Relaxed structures from a DFT study of Ti on Si's site in Si3N4 (P31c)

They can include metastable forms and reference structures, such as a clean host or a free molecule. Learned potentials proposed many of the starting structures, and made any amorphous part.

A periodic cell (N48Si35Ti), relaxed in HSE06:
84
Lattice="3.8763 -6.7139 5.6197 -7.7525 0 5.6197 -3.8763 -6.7139 -5.6197" pbc="T T T"
N -3.87 -6.733 -3.971
N -2.667 -8.874 -2.593
N -6.336 -6.688 -2.584
N -2.598 -4.606 -2.595
N -1.686 -11.237 -1.422
N -5.034 -9.336 -1.283
N -8.793 -6.388 -1.259
N -1.026 -6.382 -1.273
N -1.158 -2.626 -1.274
Si -3.571 -8.409 -1.177
N -3.879 -6.701 -1.177
Si -5.513 -6.132 -1.155
Si -2.558 -5.582 -1.161
N -5.601 -4.4 -1.222
Ti -1.285 -10.046 -0.03
Si -6.177 -9.593 0
Si -7.979 -7.259 0.007
Si -0.202 -7.202 0.005
Si -5.228 -3.267 0.023
Si -2.307 -2.884 0.005
N -2.671 -8.788 0.227
N -6.333 -6.743 0.226
N -2.679 -4.57 0.221
N -5.563 -9.024 1.537
N -8.784 -7.014 1.54
N -1.043 -7.015 1.524
N -5.029 -4.084 1.545
N -1.686 -2.316 1.536
Si -10.306 -7.85 1.645
Si -2.573 -7.825 1.65
Si -1.633 -0.58 1.648
Si 0.314 -11.748 1.679
N -1.156 -10.875 1.666
Si -5.511 -7.289 1.653
N -3.887 -6.7 1.664
Si -3.565 -5.006 1.65
N -3.881 -11.189 2.509
N -7.743 -4.473 2.492
N -0.015 -4.5 2.471
Si -4.105 -12.87 2.824
Si -5.225 -10.154 2.811
Si -7.974 -6.154 2.815
Si -0.234 -6.185 2.811
Si 1.554 -3.853 2.752
Si -6.176 -3.822 2.808
Si -9.086 -3.436 2.808
Si -1.347 -3.448 2.806
Si -2.322 -10.543 2.867
N -6.508 -11.312 3.021
N -2.667 -8.845 3.036
N 1.377 -6.793 3.019
N -6.332 -6.685 3.039
N -2.627 -4.6 3.031
N -6.548 -2.139 3.027
N -5.007 -9.349 4.345
N -1.032 -6.409 4.35
N -5.55 -4.389 4.328
Si -6.466 -12.305 4.444
Si 2.229 -6.219 4.408
Si -3.552 -8.408 4.46
N -3.875 -6.709 4.465
Si -5.499 -6.118 4.456
Si -2.558 -5.586 4.456
Si -7.432 -1.717 4.456
N -7.651 -8.837 5.246
N -0.004 -8.952 5.319
N -3.869 -2.225 5.302
Si -6.159 -9.582 5.611
Si -0.229 -7.268 5.629
Si -5.21 -3.267 5.6
N -6.662 -11.253 5.809
N -2.62 -8.81 5.847
N 1.422 -6.754 5.834
N -2.669 -4.566 5.835
N -6.493 -2.118 5.835
N -6.318 -6.661 5.864
N -5.536 -9.034 7.136
N -5.034 -4.091 7.117
N -1.03 -7.012 7.164
Si -2.562 -7.826 7.272
Si -5.507 -7.296 7.253
N -3.88 -6.706 7.277
Si -3.567 -5.005 7.256
N -3.879 -6.741 10.071

A periodic cell (N48Si35Ti, charge -1, net moment 1 μB), relaxed in HSE06:
84
Lattice="3.8763 -6.7139 5.6197 -7.7525 0 5.6197 -3.8763 -6.7139 -5.6197" pbc="T T T"
N -3.862 -6.741 -3.976
N -2.681 -8.882 -2.6
N -6.345 -6.702 -2.578
N -2.587 -4.608 -2.597
N -5.035 -9.336 -1.284
N -8.798 -6.389 -1.255
N -1.023 -6.362 -1.268
N -1.154 -2.634 -1.273
Si -3.557 -8.41 -1.161
N -3.887 -6.689 -1.193
Si -5.516 -6.127 -1.157
Si -2.562 -5.58 -1.162
N -5.632 -4.398 -1.202
Ti -1.221 -10.056 -0.043
Si -6.172 -9.592 0
Si -7.979 -7.258 0.009
Si -0.196 -7.2 0.005
Si -5.235 -3.266 0.025
Si -2.309 -2.882 0.006
N -2.689 -8.745 0.228
N -6.332 -6.744 0.229
N -2.684 -4.566 0.223
N -5.575 -9.022 1.544
N -8.78 -7.021 1.544
N -1.045 -7.007 1.524
N -5.026 -4.075 1.549
N -1.688 -2.315 1.536
Si -10.307 -7.859 1.649
Si -2.575 -7.83 1.632
Si -1.629 -0.574 1.648
Si 0.297 -11.745 1.687
N -1.171 -10.936 1.712
Si -5.509 -7.286 1.657
N -3.892 -6.689 1.68
Si -3.565 -5.004 1.655
N -3.887 -11.19 2.511
N -7.737 -4.473 2.486
N -0.026 -4.505 2.45
Si -4.106 -12.868 2.827
Si -5.224 -10.155 2.814
Si -7.976 -6.153 2.82
Si -0.233 -6.19 2.808
Si 1.547 -3.866 2.763
Si -6.175 -3.821 2.806
Si -9.084 -3.438 2.802
Si -1.342 -3.448 2.807
Si -2.319 -10.545 2.86
N -6.508 -11.313 3.025
N -2.662 -8.841 3.036
N 1.357 -6.845 3.021
N -6.33 -6.677 3.042
N -2.631 -4.593 3.037
N -6.547 -2.139 3.026
N 2.18 -4.579 4.143
N -4.989 -9.359 4.347
N -5.545 -4.384 4.324
N -1.032 -6.405 4.353
Si 2.225 -6.227 4.388
Si -6.477 -12.304 4.452
Si -3.546 -8.409 4.453
N -3.874 -6.708 4.472
Si -5.499 -6.113 4.463
Si -2.558 -5.583 4.459
Si -7.43 -1.721 4.458
N -7.594 -8.784 5.195
N -0.008 -8.953 5.319
N -3.865 -2.223 5.298
Si -6.162 -9.573 5.603
Si -0.227 -7.267 5.63
Si -5.205 -3.265 5.599
N -6.662 -11.25 5.813
N 1.425 -6.768 5.828
N -2.672 -4.565 5.84
N -6.487 -2.12 5.831
N -2.62 -8.801 5.85
N -6.314 -6.621 5.88
N -5.519 -9.036 7.129
N -5.037 -4.081 7.111
N -1.031 -7.01 7.165
Si -2.565 -7.82 7.274
Si -5.514 -7.299 7.252
N -3.885 -6.702 7.284
Si -3.579 -4.998 7.265
N -3.878 -6.755 10.072

A periodic cell (N48Si35Ti, charge -2, net moment 2 μB), relaxed in HSE06:
84
Lattice="3.8763 -6.7139 5.6197 -7.7525 0 5.6197 -3.8763 -6.7139 -5.6197" pbc="T T T"
N -3.864 -6.743 -3.991
N -2.708 -8.881 -2.627
N -6.351 -6.707 -2.569
N -2.552 -4.633 -2.603
N -5.035 -9.34 -1.292
N -8.801 -6.389 -1.257
N -1.017 -6.364 -1.261
N -1.152 -2.64 -1.273
Si -3.538 -8.423 -1.15
N -3.889 -6.691 -1.2
Si -5.514 -6.122 -1.154
Si -2.558 -5.588 -1.165
N -5.685 -4.398 -1.152
Ti -1.131 -10.183 -0.028
Si -6.167 -9.59 -0.004
Si -7.976 -7.256 0.005
Si -0.201 -7.231 0.007
Si -5.245 -3.26 0.038
Si -2.312 -2.88 0.004
N -2.693 -8.774 0.222
N -6.33 -6.752 0.231
N -2.69 -4.564 0.218
N -5.587 -9.024 1.549
N -8.774 -7.024 1.543
N -1.05 -7.014 1.527
N -1.698 -2.305 1.533
Si -10.311 -7.852 1.64
Si -2.574 -7.859 1.601
N -5.014 -4.063 1.559
Si -1.632 -0.561 1.648
Si 0.282 -11.741 1.69
Si -5.503 -7.288 1.66
N -3.889 -6.694 1.679
Si -3.562 -5.011 1.653
N -1.132 -10.917 1.846
N -0.044 -4.507 2.414
N -3.883 -11.186 2.521
N -7.726 -4.475 2.481
Si 1.53 -3.859 2.729
Si -4.105 -12.861 2.83
Si -5.221 -10.154 2.82
Si -7.978 -6.154 2.827
Si -0.228 -6.196 2.8
Si -6.17 -3.818 2.805
Si -9.078 -3.446 2.797
Si -1.345 -3.445 2.799
Si -2.318 -10.524 2.893
N -6.507 -11.312 3.024
N -2.67 -8.824 3.044
N 1.341 -6.885 3.033
N -6.327 -6.673 3.043
N -2.636 -4.59 3.038
N -6.546 -2.136 3.024
N 2.164 -4.59 4.062
N -5.548 -4.382 4.32
N -4.976 -9.366 4.351
N -1.035 -6.395 4.351
Si 2.224 -6.197 4.387
Si -6.483 -12.299 4.457
Si -3.551 -8.399 4.454
N -3.879 -6.698 4.478
Si -5.509 -6.113 4.475
Si -2.562 -5.576 4.461
Si -7.435 -1.715 4.452
N -7.566 -8.777 5.176
N -0.014 -8.951 5.321
N -3.86 -2.218 5.281
Si -6.167 -9.567 5.601
Si -0.226 -7.259 5.626
Si -5.201 -3.254 5.581
N -6.643 -11.251 5.82
N 1.42 -6.753 5.83
N -2.675 -4.561 5.845
N -6.482 -2.112 5.819
N -2.621 -8.783 5.855
N -6.322 -6.603 5.896
N -5.503 -9.04 7.13
N -5.04 -4.062 7.086
N -1.032 -7.002 7.164
Si -2.571 -7.806 7.278
Si -5.525 -7.302 7.26
N -3.894 -6.694 7.287
Si -3.593 -4.988 7.272
N -3.88 -6.753 10.068

A periodic cell (N48Si35Ti, charge +1, net moment 1 μB), relaxed in HSE06:
84
Lattice="3.8763 -6.7139 5.6197 -7.7525 0 5.6197 -3.8763 -6.7139 -5.6197" pbc="T T T"
N -3.869 -6.734 -3.872
N -2.657 -8.89 -2.586
N -6.352 -6.686 -2.575
N -2.586 -4.594 -2.588
N -1.682 -11.242 -1.416
N -5.04 -9.347 -1.289
N -8.8 -6.382 -1.254
N -1.013 -6.383 -1.276
N -1.152 -2.621 -1.27
Si -3.569 -8.462 -1.178
N -3.878 -6.702 -1.207
Si -5.556 -6.105 -1.155
Si -2.513 -5.556 -1.161
N -5.607 -4.388 -1.227
Ti -1.266 -10.053 -0.04
Si -6.184 -9.602 -0.003
Si -7.987 -7.265 0
Si -0.187 -7.206 0.003
Si -5.231 -3.254 0.021
Si -2.309 -2.873 -0.002
N -2.663 -8.794 0.219
N -6.337 -6.744 0.222
N -2.677 -4.565 0.217
N -5.567 -9.028 1.531
N -8.78 -7.011 1.54
N -1.035 -7.019 1.519
N -5.029 -4.076 1.541
N -1.686 -2.318 1.536
Si -2.555 -7.833 1.637
Si -5.522 -7.301 1.645
N -3.886 -6.699 1.582
Si -3.568 -4.988 1.642
Si 0.314 -11.717 1.698
N -1.158 -10.871 1.663
Si -10.277 -7.867 1.663
Si -1.661 -0.594 1.666
N -3.884 -11.186 2.503
N -7.736 -4.469 2.487
N -0.013 -4.506 2.466
Si -4.123 -12.862 2.823
Si -5.231 -10.155 2.81
Si -0.228 -6.191 2.811
Si -7.962 -6.147 2.808
Si 1.56 -3.874 2.751
Si -6.172 -3.814 2.808
Si -1.346 -3.462 2.797
Si -9.069 -3.423 2.808
Si -2.33 -10.536 2.856
N -6.512 -11.314 3.028
N -2.672 -8.839 3.026
N 1.382 -6.8 3.027
N -6.322 -6.682 3.031
N -2.627 -4.611 3.023
N -6.548 -2.132 3.036
N -5.005 -9.353 4.342
N -1.029 -6.408 4.347
N -5.552 -4.387 4.327
N -3.874 -6.71 4.43
Si 2.223 -6.221 4.419
Si -6.466 -12.297 4.455
Si -3.554 -8.411 4.455
Si -5.499 -6.113 4.453
Si -2.553 -5.588 4.453
Si -7.426 -1.722 4.469
N -7.648 -8.84 5.237
N -0.005 -8.946 5.314
N -3.871 -2.227 5.298
Si -6.152 -9.575 5.611
Si -0.235 -7.264 5.631
Si -5.208 -3.272 5.601
N -6.675 -11.246 5.821
N -2.624 -8.802 5.845
N 1.422 -6.755 5.847
N -2.672 -4.574 5.834
N -6.308 -6.66 5.863
N -6.489 -2.116 5.851
N -5.532 -9.032 7.137
N -5.032 -4.093 7.117
N -1.033 -7.01 7.165
Si -2.561 -7.826 7.275
Si -5.506 -7.297 7.256
N -3.88 -6.707 7.29
Si -3.567 -5.005 7.259
N -3.879 -6.741 10.132

A periodic cell (N48Si35Ti, charge +2), relaxed in HSE06:
84
Lattice="3.8763 -6.7139 5.6197 -7.7525 0 5.6197 -3.8763 -6.7139 -5.6197" pbc="T T T"
N -3.852 -6.743 -3.981
N -2.644 -8.878 -2.64
N -6.329 -6.697 -2.577
N -2.618 -4.558 -2.584
N -0.985 -6.158 -1.277
N -4.951 -9.345 -1.238
Si -3.502 -8.392 -1.24
N -3.848 -6.699 -1.182
N -8.798 -6.361 -1.242
Si -5.501 -6.146 -1.15
N -5.6 -4.413 -1.203
N -1.149 -2.626 -1.231
Si -2.573 -5.523 -1.149
N -0.891 -8.582 -0.364
Ti -1.116 -10.344 -0.042
Si -6.154 -9.592 -0.001
Si -7.972 -7.267 0.006
Si -0.315 -7.011 0.034
Si -5.215 -3.282 0.038
Si -2.313 -2.871 0.045
N -2.318 -8.691 0.104
N -6.323 -6.76 0.221
N -2.697 -4.55 0.242
N -5.524 -9.03 1.533
N -8.787 -6.987 1.528
Si -10.285 -7.853 1.617
Si -5.499 -7.294 1.64
N -1.076 -6.881 1.567
N -3.868 -6.724 1.644
N -5.027 -4.1 1.557
N -1.675 -2.311 1.565
N -1.178 -10.961 1.71
Si -2.517 -7.791 1.676
Si -3.557 -5.007 1.669
Si -1.628 -0.584 1.653
Si 0.3 -11.781 1.754
N -7.747 -4.449 2.416
N -3.88 -11.204 2.514
N -0.004 -4.49 2.483
Si 1.562 -3.852 2.715
Si -4.097 -12.888 2.83
Si -5.228 -10.187 2.768
Si -7.965 -6.122 2.785
Si -6.175 -3.825 2.799
Si -1.329 -3.441 2.83
Si -2.325 -10.572 2.895
Si -0.238 -6.151 2.861
Si -9.063 -3.447 2.891
N -6.533 -11.307 3.01
N -2.648 -8.861 3.005
N 1.348 -6.846 2.995
N -6.343 -6.702 3.013
N -6.557 -2.146 3.023
N -2.623 -4.583 3.051
N 2.179 -4.594 4.143
N -4.981 -9.367 4.332
N -5.587 -4.419 4.33
Si -6.486 -12.336 4.389
Si -3.494 -8.378 4.436
N -1.039 -6.411 4.376
Si 2.209 -6.297 4.381
Si -5.52 -6.15 4.427
N -3.882 -6.708 4.451
Si -2.559 -5.576 4.464
Si -7.415 -1.732 4.463
N -0.007 -8.95 5.336
N -3.851 -2.232 5.293
Si -5.196 -3.281 5.577
Si -5.714 -9.83 5.734
Si -0.236 -7.272 5.651
N -6.757 -11.18 5.771
N -2.628 -8.824 5.841
N -6.366 -6.842 5.785
N 1.424 -6.769 5.833
N -2.659 -4.565 5.841
N -6.461 -2.117 5.819
N -5.044 -4.123 7.085
N -5.508 -9.062 7.181
Si -5.53 -7.307 7.23
N -1.042 -7.015 7.18
Si -3.579 -5.019 7.231
Si -2.57 -7.833 7.271
N -3.905 -6.72 7.255
N -3.885 -6.758 10.063

A periodic cell (N48Si35Ti, charge +1, net moment 1 μB), relaxed in HSE06:
84
Lattice="3.8763 -6.7139 5.6197 -7.7525 0 5.6197 -3.8763 -6.7139 -5.6197" pbc="T T T"
N -3.865 -6.702 -3.985
N -2.676 -8.845 -2.6
N -6.319 -6.671 -2.574
N -2.629 -4.567 -2.601
N -1.806 -11.217 -1.316
N -5.009 -9.363 -1.276
N -1.039 -6.377 -1.284
N -8.751 -6.348 -1.273
N -1.157 -2.597 -1.278
Si -3.553 -8.402 -1.178
N -3.864 -6.701 -1.167
Si -2.559 -5.563 -1.178
N -5.574 -4.398 -1.169
Si -5.495 -6.14 -1.137
Si -6.188 -9.581 -0.008
Si -7.968 -7.245 0.006
Si -0.228 -7.231 -0.021
Si -2.29 -2.886 0.002
Si -5.197 -3.244 0.069
N -6.319 -6.748 0.228
N -2.678 -4.562 0.216
N -2.744 -8.904 0.265
Ti -2.515 -10.791 0.354
N -5.562 -9.018 1.528
N -8.777 -6.998 1.531
N -1.036 -7.044 1.505
N -1.68 -2.284 1.525
Si 0.329 -11.716 1.633
N -1.207 -10.897 1.649
Si -2.556 -7.861 1.644
Si -10.3 -7.824 1.641
Si -3.551 -5.016 1.65
N -5.011 -4.08 1.571
Si -5.496 -7.284 1.655
N -3.863 -6.718 1.659
Si -1.615 -0.554 1.66
N -3.8 -11.152 2.361
N 0.002 -4.485 2.449
N -7.739 -4.463 2.512
Si -4.082 -12.861 2.811
Si -5.212 -10.138 2.789
Si -0.229 -6.174 2.782
Si -7.967 -6.148 2.811
Si -6.169 -3.817 2.829
Si 1.565 -3.812 2.783
Si -9.086 -3.426 2.803
Si -1.333 -3.438 2.789
N -6.461 -11.322 3.007
Si -2.254 -10.506 2.968
N 1.387 -6.784 3.001
N -6.319 -6.667 3.027
N -2.608 -4.596 3.019
N -6.53 -2.128 3.037
N -2.612 -8.829 3.073
N -4.955 -9.388 4.336
N -1.012 -6.376 4.342
Si 2.249 -6.221 4.372
Si -5.495 -6.115 4.448
Si -2.556 -5.574 4.446
N -5.548 -4.386 4.355
Si -6.436 -12.286 4.45
Si -3.534 -8.397 4.477
N -3.868 -6.704 4.465
Si -7.421 -1.707 4.457
N -7.559 -8.802 5.081
N 0.024 -8.922 5.331
N -3.873 -2.215 5.299
Si -6.144 -9.614 5.6
Si -0.24 -7.248 5.626
Si -5.21 -3.26 5.625
N -6.566 -11.271 5.826
N -6.327 -6.706 5.832
N -2.659 -4.559 5.832
N -6.489 -2.102 5.84
N -2.595 -8.793 5.86
N 1.396 -6.598 5.868
N -5.526 -9.037 7.125
Si -5.502 -7.311 7.232
N -1.025 -6.984 7.161
N -5.016 -4.079 7.159
Si -2.556 -7.814 7.285
N -3.879 -6.701 7.272
Si -3.551 -5.003 7.255
N -3.865 -6.72 10.062

A periodic cell (N48Si35Ti, charge +2), relaxed in DD-RSH-CAM:
84
Lattice="3.8763 -6.7139 5.6197 -7.7525 0 5.6197 -3.8763 -6.7139 -5.6197" pbc="T T T"
N -3.851 -6.741 -3.984
N -2.653 -8.88 -2.643
N -6.325 -6.688 -2.584
N -2.61 -4.566 -2.59
N -0.99 -6.166 -1.275
N -4.956 -9.342 -1.239
Si -3.506 -8.388 -1.243
N -3.849 -6.696 -1.186
N -8.798 -6.364 -1.242
Si -5.502 -6.146 -1.153
Si -2.573 -5.524 -1.152
N -5.597 -4.412 -1.201
N -1.15 -2.626 -1.232
N -0.901 -8.581 -0.351
Ti -1.133 -10.336 -0.033
Si -6.156 -9.592 0.002
Si -7.972 -7.269 0.009
Si -0.319 -7.015 0.036
Si -5.213 -3.28 0.041
Si -2.313 -2.87 0.046
N -2.325 -8.684 0.105
N -6.32 -6.768 0.215
N -2.705 -4.548 0.235
N -5.525 -9.032 1.536
N -8.786 -6.987 1.531
Si -10.285 -7.852 1.616
Si -5.499 -7.294 1.638
N -1.075 -6.881 1.569
N -3.869 -6.723 1.641
N -5.028 -4.099 1.559
N -1.673 -2.313 1.565
Si -1.626 -0.585 1.649
N -1.174 -10.957 1.714
Si -2.518 -7.787 1.677
Si -3.558 -5.006 1.665
Si 0.3 -11.78 1.753
N -7.745 -4.45 2.435
N -3.877 -11.204 2.527
N -0.003 -4.49 2.498
Si 1.562 -3.854 2.722
Si -4.096 -12.887 2.831
Si -5.224 -10.189 2.771
Si -7.965 -6.122 2.79
Si -6.175 -3.826 2.803
Si -1.328 -3.442 2.831
Si -2.323 -10.571 2.899
Si -0.238 -6.15 2.861
Si -9.062 -3.449 2.892
N -6.523 -11.316 3.001
N -2.655 -8.862 3.001
N 1.353 -6.832 2.987
N -6.341 -6.692 3.007
N -2.616 -4.591 3.044
N -6.565 -2.148 3.018
N 2.183 -4.592 4.149
N -4.975 -9.374 4.337
N -5.584 -4.418 4.333
Si -6.486 -12.337 4.384
Si -3.493 -8.379 4.435
N -3.882 -6.71 4.447
N -1.037 -6.413 4.376
Si 2.212 -6.294 4.376
Si -5.519 -6.151 4.425
Si -2.558 -5.578 4.46
Si -7.416 -1.731 4.46
N -3.853 -2.233 5.31
N -0.006 -8.95 5.35
Si -5.197 -3.28 5.583
Si -5.713 -9.832 5.734
Si -0.235 -7.274 5.652
N -6.765 -11.174 5.764
N -2.619 -8.818 5.837
N -6.368 -6.85 5.779
N 1.429 -6.779 5.824
N -2.67 -4.563 5.833
N -6.456 -2.11 5.814
N -5.046 -4.122 7.089
N -5.506 -9.065 7.178
Si -5.53 -7.308 7.225
N -1.04 -7.014 7.18
N -3.905 -6.721 7.249
Si -3.58 -5.02 7.228
Si -2.569 -7.832 7.268
N -3.883 -6.758 10.058

A periodic cell (N48Si35Ti), relaxed in DD-RSH-CAM:
84
Lattice="3.8763 -6.7139 5.6197 -7.7525 0 5.6197 -3.8763 -6.7139 -5.6197" pbc="T T T"
N -3.87 -6.733 -3.975
N -2.677 -8.876 -2.6
N -6.333 -6.679 -2.59
N -2.591 -4.614 -2.6
N -1.688 -11.234 -1.418
N -5.037 -9.336 -1.281
N -8.793 -6.391 -1.257
N -1.024 -6.383 -1.271
N -1.159 -2.625 -1.272
Si -3.573 -8.407 -1.18
N -3.879 -6.701 -1.181
Si -5.511 -6.131 -1.158
Si -2.558 -5.584 -1.163
N -5.599 -4.399 -1.22
Ti -1.283 -10.046 -0.025
Si -6.178 -9.593 0.003
Si -7.979 -7.261 0.011
Si -0.2 -7.203 0.008
Si -5.227 -3.266 0.026
Si -2.308 -2.884 0.008
N -2.663 -8.78 0.219
N -6.33 -6.752 0.219
N -2.688 -4.568 0.215
N -5.563 -9.026 1.54
N -8.783 -7.014 1.542
N -1.041 -7.013 1.526
N -5.031 -4.084 1.548
N -1.686 -2.317 1.538
Si -10.306 -7.849 1.642
Si -2.573 -7.824 1.646
Si -3.566 -5.007 1.647
Si -1.632 -0.581 1.645
Si 0.313 -11.749 1.678
N -1.156 -10.874 1.669
Si -5.51 -7.29 1.65
N -3.888 -6.7 1.659
N -3.88 -11.189 2.526
N -7.743 -4.473 2.508
N -0.016 -4.499 2.485
Si -4.104 -12.87 2.826
Si -5.224 -10.155 2.815
Si -7.974 -6.153 2.818
Si -0.234 -6.183 2.813
Si 1.552 -3.854 2.756
Si -6.177 -3.822 2.811
Si -9.085 -3.437 2.812
Si -1.347 -3.449 2.81
Si -2.322 -10.543 2.871
N -6.501 -11.319 3.015
N -2.677 -8.847 3.029
N 1.381 -6.779 3.011
N -6.329 -6.675 3.032
N -2.621 -4.607 3.025
N -6.558 -2.141 3.021
N -5.01 -9.347 4.348
N -5.55 -4.387 4.331
Si -6.466 -12.306 4.441
N -1.03 -6.41 4.351
Si 2.23 -6.216 4.404
Si -3.553 -8.407 4.456
N -3.874 -6.709 4.46
Si -5.497 -6.117 4.452
Si -2.558 -5.588 4.453
Si -7.434 -1.716 4.453
N -0.004 -8.952 5.334
N -7.652 -8.839 5.267
N -3.87 -2.226 5.318
Si -6.159 -9.582 5.615
Si -0.228 -7.269 5.632
Si -5.21 -3.266 5.605
N -6.671 -11.251 5.804
N -2.614 -8.803 5.84
N 1.425 -6.763 5.826
N -2.679 -4.565 5.829
N -6.487 -2.11 5.828
N -6.313 -6.672 5.856
N -5.535 -9.035 7.14
N -5.036 -4.092 7.12
Si -5.505 -7.296 7.25
N -1.029 -7.011 7.165
Si -2.561 -7.825 7.269
N -3.879 -6.706 7.272
Si -3.568 -5.006 7.253
N -3.879 -6.741 10.066

A periodic cell (N48Si35Ti, charge -1, net moment 1 μB), relaxed in DD-RSH-CAM:
84
Lattice="3.8763 -6.7139 5.6197 -7.7525 0 5.6197 -3.8763 -6.7139 -5.6197" pbc="T T T"
N -3.862 -6.742 -3.979
N -2.691 -8.887 -2.606
N -6.342 -6.692 -2.584
N -2.578 -4.616 -2.601
N -5.038 -9.334 -1.283
N -8.799 -6.391 -1.253
N -1.02 -6.364 -1.265
N -1.155 -2.633 -1.271
Si -3.561 -8.405 -1.164
N -3.888 -6.686 -1.198
Si -5.515 -6.125 -1.16
Si -2.56 -5.581 -1.163
N -5.63 -4.396 -1.198
Ti -1.222 -10.061 -0.044
Si -6.173 -9.591 0.003
Si -7.979 -7.26 0.013
Si -0.193 -7.199 0.009
Si -5.234 -3.265 0.029
Si -2.31 -2.881 0.009
N -2.685 -8.732 0.217
N -6.33 -6.753 0.222
N -2.693 -4.564 0.217
N -5.574 -9.023 1.546
N -8.779 -7.021 1.548
N -1.045 -7.006 1.526
N -1.688 -2.316 1.539
Si -10.307 -7.859 1.647
Si -2.578 -7.828 1.624
N -5.028 -4.075 1.552
Si -1.628 -0.575 1.645
Si 0.296 -11.746 1.69
N -1.167 -10.935 1.721
Si -5.508 -7.286 1.655
N -3.894 -6.688 1.674
Si -3.567 -5.004 1.653
N -3.885 -11.191 2.528
N -7.737 -4.473 2.503
N -0.028 -4.507 2.463
Si -4.106 -12.867 2.831
Si -5.222 -10.155 2.818
Si -7.975 -6.152 2.824
Si -0.235 -6.191 2.809
Si 1.544 -3.872 2.763
Si -6.175 -3.82 2.81
Si -9.082 -3.439 2.806
Si -1.342 -3.449 2.81
Si -2.316 -10.546 2.866
N -6.502 -11.319 3.019
N -2.673 -8.844 3.027
N 1.359 -6.836 3.011
N -6.327 -6.667 3.036
N -2.625 -4.6 3.031
N -6.557 -2.141 3.02
N 2.172 -4.583 4.143
N -4.991 -9.356 4.349
N -5.545 -4.381 4.326
Si -6.478 -12.304 4.449
Si -3.545 -8.407 4.449
N -1.031 -6.407 4.355
Si 2.223 -6.229 4.382
N -3.873 -6.707 4.466
Si -5.496 -6.112 4.459
Si -2.557 -5.585 4.456
Si -7.431 -1.719 4.455
N -7.593 -8.784 5.223
N -0.008 -8.954 5.334
N -3.866 -2.223 5.314
Si -6.16 -9.572 5.608
Si -0.226 -7.269 5.633
Si -5.205 -3.264 5.603
N -6.672 -11.248 5.808
N -2.613 -8.794 5.843
N 1.428 -6.779 5.821
N -2.681 -4.563 5.833
N -6.48 -2.113 5.825
N -6.308 -6.629 5.873
N -5.516 -9.038 7.133
N -5.04 -4.083 7.112
Si -5.511 -7.299 7.248
N -1.03 -7.009 7.167
Si -2.565 -7.819 7.27
N -3.883 -6.702 7.279
Si -3.579 -4.998 7.262
N -3.879 -6.754 10.066

A periodic cell (N48Si35Ti, charge -2, net moment 2 μB), relaxed in DD-RSH-CAM:
84
Lattice="3.8763 -6.7139 5.6197 -7.7525 0 5.6197 -3.8763 -6.7139 -5.6197" pbc="T T T"
N -3.86 -6.747 -3.991
N -2.714 -8.887 -2.624
N -6.348 -6.702 -2.578
N -2.544 -4.638 -2.606
N -5.042 -9.338 -1.29
N -8.802 -6.392 -1.254
N -1.016 -6.362 -1.26
N -1.152 -2.638 -1.273
Si -3.553 -8.41 -1.156
N -3.892 -6.677 -1.209
Si -5.518 -6.119 -1.159
Si -2.554 -5.585 -1.164
N -5.677 -4.394 -1.15
Ti -1.17 -10.16 -0.024
Si -6.168 -9.59 0.001
Si -7.978 -7.257 0.011
Si -0.193 -7.222 0.008
Si -5.242 -3.258 0.041
Si -2.312 -2.881 0.005
N -2.718 -8.727 0.22
N -6.329 -6.758 0.224
N -2.697 -4.562 0.216
N -8.776 -7.025 1.548
N -1.054 -7.005 1.521
N -1.695 -2.311 1.533
N -5.586 -9.023 1.552
Si -10.311 -7.859 1.641
Si -2.581 -7.84 1.605
N -5.018 -4.06 1.562
Si -1.627 -0.566 1.642
Si 0.29 -11.747 1.698
Si -5.507 -7.285 1.658
N -3.898 -6.682 1.679
Si -3.565 -5.005 1.654
N -1.13 -10.947 1.852
N -0.039 -4.511 2.434
N -3.882 -11.187 2.534
N -7.726 -4.473 2.5
Si 1.534 -3.867 2.736
Si -4.104 -12.86 2.834
Si -5.218 -10.154 2.823
Si -7.978 -6.151 2.829
Si -0.236 -6.199 2.799
Si -6.171 -3.818 2.81
Si -9.076 -3.444 2.798
Si -1.34 -3.447 2.803
Si -2.313 -10.532 2.893
N -6.497 -11.322 3.019
N -2.68 -8.831 3.033
N 1.338 -6.881 3.017
N -6.326 -6.661 3.038
N -2.628 -4.595 3.033
N -6.557 -2.138 3.018
N 2.173 -4.618 4.051
N -5.543 -4.377 4.322
N -4.977 -9.365 4.354
Si -3.548 -8.402 4.449
N -1.031 -6.399 4.355
Si 2.221 -6.221 4.369
Si -6.486 -12.301 4.457
N -3.876 -6.7 4.472
Si -5.502 -6.109 4.469
Si -2.559 -5.58 4.455
Si -7.433 -1.717 4.453
N -7.553 -8.762 5.197
N -0.011 -8.951 5.336
N -3.861 -2.218 5.301
Si -6.171 -9.57 5.603
Si -0.228 -7.263 5.632
Si -5.199 -3.256 5.588
N -6.66 -11.254 5.816
N -2.613 -8.778 5.848
N 1.424 -6.771 5.819
N -2.682 -4.561 5.835
N -6.473 -2.108 5.813
N -6.31 -6.603 5.888
N -5.499 -9.042 7.128
N -5.037 -4.066 7.09
N -1.032 -7.003 7.17
Si -2.571 -7.807 7.273
Si -5.521 -7.304 7.25
N -3.891 -6.694 7.285
Si -3.587 -4.989 7.268
N -3.88 -6.758 10.063
